Tetragonal VSnS4 from first principles

The starting structure is that of SnS2 (I-42d), with 1/2 of the Sn replaced by V in one ordered arrangement.

Structure relaxed by r2SCAN in the program VASP. Relaxed separately: PBEsol (VASP) and the machine-learned potential PET-OMat-S.

Computing times, on virtual CPUs of a shared Intel Xeon server
Method | k-points | One run
r2SCAN (VASP) | 9×9×9 | not given
PBEsol (VASP) | 9×9×9 | not given
PET-OMat-S | n/a | under 1 s on 1 CPU
PBEsol+DMFT (w2dynamics) | 6×6×6 | 6 min on 8 CPUs
One run is the wall time to compute the 6-atom cell from scratch, at fixed geometry with those k-points, plus any analysis of its bands, orbitals and charges, which differs between methods. DMFT's k-points and times are for primitive cells, which can have fewer atoms, and one run covers its bands and all the iterations of its loop.

A machine-learned potential finds that this structure, once disturbed, distorts and gains at least 6 meV per atom. The formation energy's elemental references include the S8 molecule. The density of states is a broadened average over interpolated bands, and can be 20% or more from the value at the Fermi level itself.

Method | Formation energy (eV/atom) | Volume per atom (Å³) | Bulk modulus (GPa) | Density of states at E_F (states/eV per atom)
r2SCAN | −0.590 | 26.38 | n/a | 0.40
PBEsol | −0.461 | 24.78 | n/a | 0.42
PET-OMat-S | −0.473 | 28.37 | 9 | n/a

It has no band gap in r2SCAN, and the states at the Fermi level are mainly V d. The hybrid HSE06 in the program VASP has no result, as it failed a test of convergence. Dynamical mean-field theory (PBEsol+DMFT in w2dynamics; U = 4.9 eV and J = 0.64 eV on V d; a static U of 3 eV on S p) describes the paramagnet at 600 K. Such results depend on U and J, and some true Mott insulators stay metals. The paramagnet is a metal whose quasiparticles are damped, so its mass enhancement is rough. It has a mass enhancement of 1.8 and no large unscreened d moment.

At 0 K, PET-OMat-S finds it unstable, with imaginary vibration in a supercell of 48 atoms (down to 71i cm⁻¹).

data_VSnS4
_symmetry_space_group_name_H-M 'I-4'
_symmetry_Int_Tables_number 82
_cell_length_a 5.568
_cell_length_b 5.568
_cell_length_c 10.21
_cell_angle_alpha 90
_cell_angle_beta 90
_cell_angle_gamma 90
loop_
_atom_site_label
_atom_site_fract_x
_atom_site_fract_y
_atom_site_fract_z
S1 0.2408 0.2202 0.1165
V1 0 0 0
Sn1 0 0.5 0.25